Relaxed structures: ThRhSb

One point defect at a time was put into ThRhSb: Rh vacancy; Th vacancy. The perfect cell has 24 atoms. Its lattice was held, and the atoms relaxed.

A neutral Rh vacancy in ThRhSb (F-43m), 24-atom cell, relaxed in r2SCAN:
{"group": "F-43m", "cell": {"a": 13.407}, "sites": [["Rh", "4c", 0.25, 0.25, 0.25], ["Rh", "24f", 0, 0, 0.257], ["Sb", "16e", 0.123, 0.123, 0.877], ["Sb", "16e", 0.1237, 0.1237, 0.3763], ["Th", "16e", 0.1259, 0.1259, 0.1259], ["Th", "16e", 0.1288, 0.1288, 0.6288]]}

A neutral Rh vacancy in ThRhSb (F-43m), 24-atom cell, relaxed in PBEsol:
{"group": "F-43m", "cell": {"a": 13.28}, "sites": [["Rh", "4c", 0.25, 0.25, 0.25], ["Rh", "24f", 0, 0, 0.256], ["Sb", "16e", 0.1225, 0.1225, 0.8775], ["Sb", "16e", 0.1232, 0.1232, 0.3768], ["Th", "16e", 0.1261, 0.1261, 0.1261], ["Th", "16e", 0.1299, 0.1299, 0.6299]]}

A neutral Rh vacancy in ThRhSb (F-43m), 24-atom cell, relaxed in r2SCAN+SOC:
{"group": "F-43m", "cell": {"a": 13.412}, "sites": [["Rh", "4c", 0.25, 0.25, 0.25], ["Rh", "24f", 0, 0, 0.2563], ["Sb", "16e", 0.123, 0.123, 0.877], ["Sb", "16e", 0.1235, 0.1235, 0.3765], ["Th", "16e", 0.126, 0.126, 0.126], ["Th", "16e", 0.1291, 0.1291, 0.6291]]}

A neutral Th vacancy in ThRhSb (F-43m), 24-atom cell, relaxed in r2SCAN:
{"group": "F-43m", "cell": {"a": 13.407}, "sites": [["Rh", "16e", 0.1241, 0.1241, 0.6241], ["Rh", "16e", 0.1287, 0.1287, 0.1287], ["Sb", "4c", 0.25, 0.25, 0.25], ["Sb", "4d", 0.25, 0.25, 0.75], ["Sb", "24f", 0, 0, 0.2436], ["Th", "4b", 0, 0, 0.5], ["Th", "24g", 0.0007, 0.25, 0.75]]}

A neutral Th vacancy in ThRhSb (F-43m), 24-atom cell, relaxed in PBEsol:
{"group": "F-43m", "cell": {"a": 13.28}, "sites": [["Rh", "16e", 0.124, 0.124, 0.624], ["Rh", "16e", 0.1286, 0.1286, 0.1286], ["Sb", "4c", 0.25, 0.25, 0.25], ["Sb", "4d", 0.25, 0.25, 0.75], ["Sb", "24f", 0, 0, 0.242], ["Th", "4b", 0, 0, 0.5], ["Th", "24g", 0.0004, 0.25, 0.75]]}

A neutral Th vacancy in ThRhSb (F-43m), 24-atom cell, relaxed in r2SCAN+SOC:
{"group": "F-43m", "cell": {"a": 13.412}, "sites": [["Rh", "16e", 0.1247, 0.1247, 0.6247], ["Rh", "16e", 0.1287, 0.1287, 0.1287], ["Sb", "4c", 0.25, 0.25, 0.25], ["Sb", "4d", 0.25, 0.25, 0.75], ["Sb", "24f", 0, 0, 0.244], ["Th", "4b", 0, 0, 0.5], ["Th", "24g", 0.0007, 0.25, 0.75]]}
